Crystal record: In2Sb4Se4Te5 (Cm)

The starting structure is that of Sb2Te3 (R-3m), with 4/9 of the Te replaced by Se and 1/3 of the Sb replaced by In in one ordered arrangement.

The geometry is from r2SCAN+D3(BJ) (our DFT code, 500 eV cutoff) under symmetry constraints. Single-point runs followed with the hybrid HSE06+D3(BJ) (our DFT code) and MGGAC (VASP). Values from rVV10 (our DFT code) follow a separate relaxation.

Computing times, on virtual CPUs of a shared AMD EPYC server
Method | k-points | One run
r2SCAN+D3(BJ) (our DFT code) | 8×8×8 | 2.6 min on 12 CPUs
r2SCAN+D3(BJ) (VASP) | 8×8×8 | not given
rVV10 (our DFT code) | 8×8×8 | 3.2 min on 6 CPUs
MGGAC (VASP) | 8×8×8 | not given
r2SCAN+D3(BJ)-ATM (our DFT code) | 8×8×8 | 1.9 min on 8 CPUs
HSEsol (our DFT code) | 4×4×4 | 2.5 min on 8 CPUs
HSE06+D3(BJ) (our DFT code) | 4×4×4 | 2.5 min on 8 CPUs
One run is the wall time to compute the 15-atom cell from scratch, at fixed geometry with those k-points, plus any analysis of its bands, orbitals and charges, which differs between methods. Semilocal runs correct the energies, forces and stresses of HSEsol (our DFT code) and HSE06+D3(BJ) (our DFT code) for a coarse k-mesh, and a single run's time leaves them out.

Spin-orbit coupling is left out of the properties listed below, though the crystal holds Sb and Te. MGGAC is a meta-GGA whose exchange comes from a model hole and depends on the kinetic energy density alone. The HSE06+D3(BJ) k-mesh is coarse, which can put its gap about 0.05 eV off. The density of states is a broadened average over interpolated bands, and can be 20% or more from the value at the Fermi level itself.

data_In2Sb4Se4Te5
_symmetry_space_group_name_H-M 'Cm'
_symmetry_Int_Tables_number 8
_cell_length_a 20.043
_cell_length_b 4.155
_cell_length_c 13.868
_cell_angle_alpha 90
_cell_angle_beta 128.93
_cell_angle_gamma 90
loop_
_atom_site_label
_atom_site_fract_x
_atom_site_fract_y
_atom_site_fract_z
Se1 0.7066 0 0.0848
Se2 0.9952 0 0.9855
Se3 0.6731 0 0.3484
Se4 0.0414 0 0.7411
In1 0.1386 0 0.4577
In2 0.8027 0 0.8017
Sb1 0.1905 0 0.2007
Sb2 0.4729 0 0.1247
Sb3 0.869 0 0.5399
Sb4 0.5278 0 0.8686
Te1 0.9544 0 0.2541
Te2 0.6241 0 0.5886
Te3 0.3802 0 0.398
Te4 0.29 0 0.9335
Te5 0.3334 0 0.6726

Property | Method and value
Band gap (eV) | r2SCAN+D3(BJ) gives 0.29, HSE06+D3(BJ) gives 0.46, rVV10 gives 0.00, MGGAC gives 0.60
Formation energy (eV/atom) | r2SCAN+D3(BJ) gives −0.279, rVV10 gives −0.215
Volume per atom (Å³) | r2SCAN+D3(BJ) gives 29.95, rVV10 gives 31.11
Density of states within 0.4 eV of E_F (states/eV per atom) | rVV10 gives 0.23